Relaxed structures: VPd3Cu2

Films of VPd3Cu2 were cut with (110) or (101) faces. Each has the bulk's composition, and bare surfaces. Indices refer to the conventional cell of the ordered crystal (P4/mmm). On the tetragonal axes of the simpler crystal in which V and Cu aren't told apart, (110) is of the type {110} and (101) is of the type {301}. The in-plane lattice was held at the bulk's, and all atoms relaxed.

VPd3Cu2 (P4/mmm), relaxed in r2SCAN:
{"group": "P4/mmm", "cell": {"a": 2.749, "c": 10.693}, "sites": [["Cu", "2g", 0, 0, 0.3384], ["Pd", "1d", 0.5, 0.5, 0.5], ["Pd", "2h", 0.5, 0.5, 0.1692], ["V", "1a", 0, 0, 0]]}

VPd3Cu2 (P4/mmm), relaxed in r2SCAN+SOC:
{"group": "P4/mmm", "cell": {"a": 2.749, "c": 10.698}, "sites": [["Cu", "2g", 0, 0, 0.3384], ["Pd", "1d", 0.5, 0.5, 0.5], ["Pd", "2h", 0.5, 0.5, 0.1692], ["V", "1a", 0, 0, 0]]}

The (110) surface of VPd3Cu2 (P4/mmm), 11.6 Å film, relaxed in r2SCAN:
36
Lattice="10.6926 0 0 0 3.8881 0 0 0 22.633" pbc="T T F"
Pd 5.346 0 6.332
Pd 1.658 0 6.46
Pd 9.035 0 6.46
Cu 3.571 1.944 6.481
Cu 7.121 1.944 6.481
V 0 1.944 6.815
Cu 3.63 0 8.281
Cu 7.062 0 8.281
Pd 5.346 1.944 8.32
Pd 1.865 1.944 8.431
Pd 8.828 1.944 8.431
V 0 0 8.524
Pd 5.346 0 10.297
Cu 3.676 1.944 10.343
Cu 7.017 1.944 10.343
Pd 1.863 0 10.358
Pd 8.829 0 10.358
V 0 1.944 10.355
V 0 0 12.278
Cu 3.676 0 12.29
Cu 7.017 0 12.29
Pd 1.863 1.944 12.275
Pd 5.346 1.944 12.336
Pd 8.829 1.944 12.275
V 0 1.944 14.109
Pd 1.865 0 14.202
Pd 8.828 0 14.202
Pd 5.346 0 14.313
Cu 3.63 1.944 14.352
Cu 7.062 1.944 14.352
V 0 0 15.818
Cu 3.571 0 16.152
Cu 7.121 0 16.152
Pd 1.658 1.944 16.173
Pd 9.035 1.944 16.173
Pd 5.346 1.944 16.301

The (110) surface of VPd3Cu2 (P4/mmm), 11.6 Å film, relaxed in PBEsol:
36
Lattice="10.6516 0 0 0 3.8596 0 0 0 22.633" pbc="T T F"
Pd 5.326 0 6.402
Pd 1.673 0 6.499
Pd 8.978 0 6.499
Cu 3.559 1.93 6.521
Cu 7.092 1.93 6.521
V 0 1.93 6.794
Cu 3.605 0 8.328
Cu 7.046 0 8.328
Pd 1.836 1.93 8.447
Pd 5.326 1.93 8.357
Pd 8.816 1.93 8.447
V 0 0 8.522
Pd 5.326 0 10.317
V 0 1.93 10.344
Cu 3.644 1.93 10.348
Cu 7.008 1.93 10.348
Pd 1.838 0 10.364
Pd 8.814 0 10.364
V 0 0 12.289
Cu 3.644 0 12.285
Cu 7.008 0 12.285
Pd 1.838 1.93 12.269
Pd 5.326 1.93 12.316
Pd 8.814 1.93 12.269
V 0 1.93 14.111
Pd 1.836 0 14.186
Pd 8.816 0 14.186
Pd 5.326 0 14.276
Cu 3.605 1.93 14.305
Cu 7.046 1.93 14.305
V 0 0 15.839
Cu 3.559 0 16.112
Cu 7.092 0 16.112
Pd 1.673 1.93 16.134
Pd 8.978 1.93 16.134
Pd 5.326 1.93 16.231

The (110) surface of VPd3Cu2 (P4/mmm), 11.6 Å film, relaxed in r2SCAN+SOC:
36
Lattice="10.6978 0 0 0 3.8873 0 0 0 22.633" pbc="T T F"
Pd 5.349 0 6.336
Pd 1.66 0 6.461
Pd 9.038 0 6.461
Cu 3.574 1.944 6.483
Cu 7.124 1.944 6.483
V 0 1.944 6.815
Cu 3.631 0 8.283
Cu 7.066 0 8.283
Pd 5.349 1.944 8.322
Pd 1.866 1.944 8.431
Pd 8.832 1.944 8.431
V 0 0 8.525
Pd 5.349 0 10.299
Cu 3.676 1.944 10.343
Cu 7.021 1.944 10.343
Pd 1.864 0 10.359
Pd 8.834 0 10.359
V 0 1.944 10.352
V 0 0 12.281
Cu 3.676 0 12.29
Cu 7.021 0 12.29
Pd 1.864 1.944 12.274
Pd 5.349 1.944 12.334
Pd 8.834 1.944 12.274
V 0 1.944 14.108
Pd 1.866 0 14.202
Pd 8.832 0 14.202
Pd 5.349 0 14.311
Cu 3.631 1.944 14.35
Cu 7.066 1.944 14.35
V 0 0 15.818
Cu 3.574 0 16.15
Cu 7.124 0 16.15
Pd 1.66 1.944 16.172
Pd 9.038 1.944 16.172
Pd 5.349 1.944 16.297

The (101) surface of VPd3Cu2 (P4/mmm), 13.2 Å film, relaxed in r2SCAN:
30
Lattice="11.0403 0 0 0 2.7493 0 0 0 25.3463" pbc="T T F"
Pd 1.236 1.375 6.499
Cu 6.909 0 6.58
Pd 4.876 1.375 7.251
V 10.426 0 7.672
Cu 2.834 0 8.079
Pd 8.338 1.375 8.172
Cu 6.158 0 9.069
Pd 0.868 1.375 9.218
Pd 4.086 1.375 9.922
V 9.744 0 10.015
Pd 7.618 1.375 10.857
Cu 2.173 0 11.001
Cu 5.487 0 11.672
Pd 0.088 1.375 11.849
V 9.022 0 12.673
Pd 3.502 1.375 12.673
Pd 6.915 1.375 13.497
Cu 1.517 0 13.674
Cu 4.83 0 14.345
Pd 10.425 1.375 14.489
V 8.3 0 15.331
Pd 2.918 1.375 15.424
Pd 6.135 1.375 16.129
Cu 0.846 0 16.277
Pd 9.705 1.375 17.174
Cu 4.17 0 17.267
V 7.618 0 17.674
Pd 2.127 1.375 18.095
Cu 0.094 0 18.766
Pd 5.768 1.375 18.848

The (101) surface of VPd3Cu2 (P4/mmm), 13.2 Å film, relaxed in PBEsol:
30
Lattice="10.9957 0 0 0 2.7291 0 0 0 25.3463" pbc="T T F"
Cu 6.86 0 6.629
Pd 1.245 1.365 6.557
Pd 4.831 1.365 7.306
V 10.373 0 7.676
Cu 2.809 0 8.15
Pd 8.3 1.365 8.212
Cu 6.135 0 9.099
Pd 0.828 1.365 9.24
V 9.685 0 10.043
Pd 4.083 1.365 9.96
Pd 7.58 1.365 10.876
Cu 2.158 0 10.998
Cu 5.47 0 11.699
Pd 0.083 1.365 11.849
V 8.985 0 12.673
Pd 3.487 1.365 12.673
Pd 6.892 1.365 13.497
Cu 1.505 0 13.647
Cu 4.817 0 14.348
Pd 10.391 1.365 14.47
V 8.286 0 15.303
Pd 2.892 1.365 15.387
Pd 6.147 1.365 16.107
Cu 0.84 0 16.247
Pd 9.671 1.365 17.135
Cu 4.166 0 17.197
V 7.597 0 17.67
Pd 2.144 1.365 18.041
Cu 0.115 0 18.717
Pd 5.73 1.365 18.79

The (101) surface of VPd3Cu2 (P4/mmm), 13.2 Å film, relaxed in r2SCAN+SOC:
30
Lattice="11.0453 0 0 0 2.7487 0 0 0 25.3463" pbc="T T F"
Pd 1.233 1.374 6.5
Cu 6.911 0 6.582
Pd 4.877 1.374 7.252
V 10.429 0 7.671
Cu 2.833 0 8.077
Pd 8.341 1.374 8.174
Cu 6.159 0 9.07
Pd 0.868 1.374 9.218
Pd 4.086 1.374 9.921
V 9.747 0 10.018
Pd 7.62 1.374 10.858
Cu 2.174 0 11.001
Cu 5.487 0 11.671
Pd 0.09 1.374 11.85
V 9.026 0 12.673
Pd 3.503 1.374 12.673
Pd 6.916 1.374 13.496
Cu 1.519 0 13.675
Cu 4.832 0 14.345
Pd 10.432 1.374 14.489
V 8.305 0 15.328
Pd 2.921 1.374 15.426
Pd 6.139 1.374 16.128
Cu 0.847 0 16.277
Pd 9.711 1.374 17.172
Cu 4.174 0 17.27
V 7.623 0 17.675
Pd 2.129 1.374 18.094
Cu 0.095 0 18.765
Pd 5.773 1.374 18.846
